Relaxed structures: VRuPtNi

In VRuPtNi, one V atom in 8 was replaced by Ti or Nb. All runs used one cell of 32 atoms, in which the atoms and the lattice relaxed.

VRuPtNi (Pmmm), relaxed in HSE06:
{"group": "Pmmm", "cell": {"a": 3.528, "b": 3.711, "c": 3.91}, "sites": [["Ni", "1g", 0, 0.5, 0.5], ["Pt", "1d", 0.5, 0, 0.5], ["Ru", "1f", 0.5, 0.5, 0], ["V", "1a", 0, 0, 0]]}

Ti substituting for V in VRuPtNi (Pmmm), 1 in 8, relaxed in r2SCAN:
{"group": "Fmmm", "cell": {"a": 7.847, "b": 14.268, "c": 14.898}, "sites": [["Ni", "16j", 0.25, 0.25, 0.1255], ["Ni", "16n", 0.2474, 0, 0.3743], ["Pt", "16k", 0.25, 0.1248, 0.25], ["Pt", "16o", 0.2479, 0.1261, 0.5], ["Ru", "16m", 0, 0.1243, 0.3744], ["Ru", "16m", 0, 0.1281, 0.1262], ["Ti", "4a", 0, 0, 0], ["V", "4b", 0, 0, 0.5], ["V", "8c", 0, 0.25, 0.25], ["V", "8h", 0, 0.2479, 0], ["V", "8i", 0, 0, 0.2495]]}

Ti substituting for V in VRuPtNi (Pmmm), 1 in 8, relaxed in PBEsol:
{"group": "Fmmm", "cell": {"a": 7.78, "b": 14.273, "c": 14.818}, "sites": [["Ni", "16j", 0.25, 0.25, 0.1254], ["Ni", "16n", 0.2473, 0, 0.3742], ["Pt", "16k", 0.25, 0.1248, 0.25], ["Pt", "16o", 0.2481, 0.1261, 0.5], ["Ru", "16m", 0, 0.1246, 0.3746], ["Ru", "16m", 0, 0.1276, 0.1262], ["Ti", "4a", 0, 0, 0], ["V", "4b", 0, 0, 0.5], ["V", "8c", 0, 0.25, 0.25], ["V", "8h", 0, 0.2483, 0], ["V", "8i", 0, 0, 0.2492]]}

Ti substituting for V in VRuPtNi (Pmmm), 1 in 8, relaxed in HSE06:
{"group": "Fmmm", "cell": {"a": 7.833, "b": 14.145, "c": 14.862}, "sites": [["Ni", "16j", 0.25, 0.25, 0.1256], ["Ni", "16n", 0.248, 0, 0.3745], ["Pt", "16k", 0.25, 0.1248, 0.25], ["Pt", "16o", 0.2463, 0.1262, 0.5], ["Ru", "16m", 0, 0.1226, 0.3733], ["Ru", "16m", 0, 0.1301, 0.1253], ["Ti", "4a", 0, 0, 0], ["V", "4b", 0, 0, 0.5], ["V", "8c", 0, 0.25, 0.25], ["V", "8h", 0, 0.245, 0], ["V", "8i", 0, 0, 0.2527]]}

Nb substituting for V in VRuPtNi (Pmmm), 1 in 8, relaxed in r2SCAN:
{"group": "Fmmm", "cell": {"a": 7.86, "b": 14.337, "c": 14.903}, "sites": [["Nb", "4a", 0, 0, 0], ["Ni", "16j", 0.25, 0.25, 0.126], ["Ni", "16n", 0.2469, 0, 0.3744], ["Pt", "16k", 0.25, 0.1248, 0.25], ["Pt", "16o", 0.2443, 0.1272, 0.5], ["Ru", "16m", 0, 0.1237, 0.3734], ["Ru", "16m", 0, 0.1297, 0.1258], ["V", "4b", 0, 0, 0.5], ["V", "8c", 0, 0.25, 0.25], ["V", "8h", 0, 0.2452, 0], ["V", "8i", 0, 0, 0.2521]]}

Nb substituting for V in VRuPtNi (Pmmm), 1 in 8, relaxed in PBEsol:
{"group": "Fmmm", "cell": {"a": 7.795, "b": 14.334, "c": 14.824}, "sites": [["Nb", "4a", 0, 0, 0], ["Ni", "16j", 0.25, 0.25, 0.1259], ["Ni", "16n", 0.2467, 0, 0.3744], ["Pt", "16k", 0.25, 0.1248, 0.25], ["Pt", "16o", 0.2449, 0.1271, 0.5], ["Ru", "16m", 0, 0.1241, 0.3738], ["Ru", "16m", 0, 0.129, 0.1261], ["V", "4b", 0, 0, 0.5], ["V", "8c", 0, 0.25, 0.25], ["V", "8h", 0, 0.2461, 0], ["V", "8i", 0, 0, 0.2513]]}

Nb substituting for V in VRuPtNi (Pmmm), 1 in 8, relaxed in HSE06:
{"group": "Fmmm", "cell": {"a": 7.832, "b": 14.238, "c": 14.882}, "sites": [["Nb", "4a", 0, 0, 0], ["Ni", "16j", 0.25, 0.25, 0.1262], ["Ni", "16n", 0.2473, 0, 0.3746], ["Pt", "16k", 0.25, 0.125, 0.25], ["Pt", "16o", 0.2428, 0.1274, 0.5], ["Ru", "16m", 0, 0.1216, 0.3723], ["Ru", "16m", 0, 0.1316, 0.1245], ["V", "4b", 0, 0, 0.5], ["V", "8c", 0, 0.25, 0.25], ["V", "8h", 0, 0.2421, 0], ["V", "8i", 0, 0, 0.2564]]}
